Computed properties of Co2Te (Cmcm)

The starting structure is a calculated one from the Alexandria database (agm003196999).

Method
VASP relaxed the cell in rev-vdW-DF2, with PBE PAW potentials (Co, Te), a 450 eV cutoff, Gaussian smearing of 0.1 eV. That geometry also served for the hybrid HSE06+D3(BJ) (VASP).

Computing times, on virtual CPUs of a shared Intel Xeon server
Method | k-points | One run
rev-vdW-DF2 (VASP) | 10×10×10 | not given
SCAN+rVV10 (VASP) | 10×10×10 | not given
r2SCAN+rVV10 (VASP) | 10×10×10 | not given
HSE06+D3(BJ) (VASP) | 5×5×5 | not given
PBEsol+DMFT (w2dynamics) | 10×10×10 | 13 min on 8 CPUs
One run is the wall time to compute the 6-atom cell from scratch, at fixed geometry with those k-points, plus any analysis of its bands, orbitals and charges, which differs between methods. DMFT's k-points and times are for primitive cells, which can have fewer atoms, and one run covers its bands and all the iterations of its loop.

The anisotropy is the energy with the spins across an axis, as a mean over such directions, less that with them along it. Here that axis is the orthorhombic axis of 16.01 Å. It is the spin-orbit part alone, with no dipolar or shape energy, for a perfectly ordered crystal at 0 K, from the magnetic force theorem on a finer k-mesh than the one listed (in the first method, 18×18×18). In tests on 17 metals, PBEsol gave the measured sign for 16, but came within a factor of two for only 10. A semiconductor whose gap it closes can get the wrong sign, as MnTe did. Bulk Co2Te was computed with parallel spins. At its relaxed geometry under rev-vdW-DF2, one antiparallel start ends about 110 meV per magnetic atom higher, and no other order was tried.

Structure
data_Co2Te
_symmetry_space_group_name_H-M 'Cmcm'
_symmetry_Int_Tables_number 63
_cell_length_a 3.588
_cell_length_b 16.007
_cell_length_c 3.62
_cell_angle_alpha 90
_cell_angle_beta 90
_cell_angle_gamma 90
loop_
_atom_site_label
_atom_site_fract_x
_atom_site_fract_y
_atom_site_fract_z
Co1 0 0.048 0.75
Co2 0 0.5496 0.25
Te1 0 0.3396 0.25

Properties
Property | Method and value
Formation energy (eV/atom) | rev-vdW-DF2 gives −0.032
Spin moment per atom (μB) | rev-vdW-DF2 gives 0.71, HSE06+D3(BJ) gives 1.19
Volume per atom (Å³) | rev-vdW-DF2 gives 17.33
Magnetocrystalline anisotropy (positive for an easy axis), in meV/atom | rev-vdW-DF2 gives 0.613

It has no band gap in rev-vdW-DF2, and the states at the Fermi level are mainly Co d. Dynamical mean-field theory (PBEsol+DMFT in w2dynamics; U = 7.3 eV and J = 0.88 eV on Co d; a static U of 2 eV on Te p) describes the paramagnet at 600 K. Such results depend on U and J, and some true Mott insulators stay metals. The paramagnet is a Fermi liquid. It has a mass enhancement of 1.9 and no large unscreened d moment.